Crystal record: Ca2ZnCuO4 (Cmmm)

Ca2ZnCuO4 was modelled from CaCuO2 (P4/mmm) by replacing 50% of the Cu by Cd in an ordered pattern, then replacing Cd by Zn.

The geometry is from r2SCAN (VASP, 520 eV cutoff) under symmetry constraints. Values from PBEsol (VASP) follow a separate relaxation.

Computing times, on virtual CPUs of a shared AMD EPYC server
Method | k-points | One run
r2SCAN (VASP) | 8×8×10 | not given
PBEsol (VASP) | 8×8×10 | not given
TPSS (VASP) | 8×8×10 | not given
PBEsol+DMFT (w2dynamics) | 10×8×8 | 9.7 min on 8 CPUs
One run is the wall time to compute the 8-atom cell from scratch, at fixed geometry with those k-points, plus any analysis of its bands, orbitals and charges, which differs between methods. DMFT's k-points and times are for primitive cells, which can have fewer atoms, and one run covers its bands and all the iterations of its loop.

Optical values are for the mean permittivity over polarisations, from direct transitions, broadened by 0.1 eV or more, and lack excitons, local fields and phonons. They have a k-mesh of their own (12×12×14), which can leave them a few per cent off. Free electrons have Gaussian fillings of 0.2 eV here, and an assumed damping of 0.1 eV. In tests on known metals, the reflectance of orange or red light was typically 5 points off, but up to 30 in coloured ones such as copper and gold. In tests on known crystals, the index and extinction at 193 nm were typically 0.1 off, and at times 0.6. The density of states is a broadened average over interpolated bands, and can be 20% or more from the value at the Fermi level itself.

The crystal is orthorhombic (Cmmm). Its primitive cell in fractional coordinates:
a, b, c = 5.004, 5.004, 3.909 Å; α, β, γ = 90°, 90°, 101.94°
O 0.7551 0.7449 0.5
O 0.2449 0.2551 0.5
O 0.5 0 0
O 0 0.5 0
Ca 0 0 0
Ca 0.5 0.5 0
Zn 0.5 0 0.5
Cu 0 0.5 0.5

Property | r2SCAN | PBEsol
Formation energy (eV/atom) | −2.147 | −1.994
Volume per atom (Å³) | 11.97 | 11.81
Reflectance at 589 nm (%) | 27.4 | 22.2
Refractive index at 589 nm | 2.10 | 1.78
Extinction coefficient at 193 nm | 0.75 | 0.66
Density of states at E_F (states/eV per atom) | 0.08 | 0.08

It has no band gap in r2SCAN, and the states at the Fermi level are mainly Cu d and O p. Dynamical mean-field theory (PBEsol+DMFT in w2dynamics; U = 9.4 eV and J = 0.98 eV on Cu d; a static U of 8 eV on O p) describes the paramagnet at 600 K. Such results depend on U and J, and some true Mott insulators stay metals. The paramagnet is a Fermi liquid. It has a mass enhancement of 1.2 and no large unscreened d moment.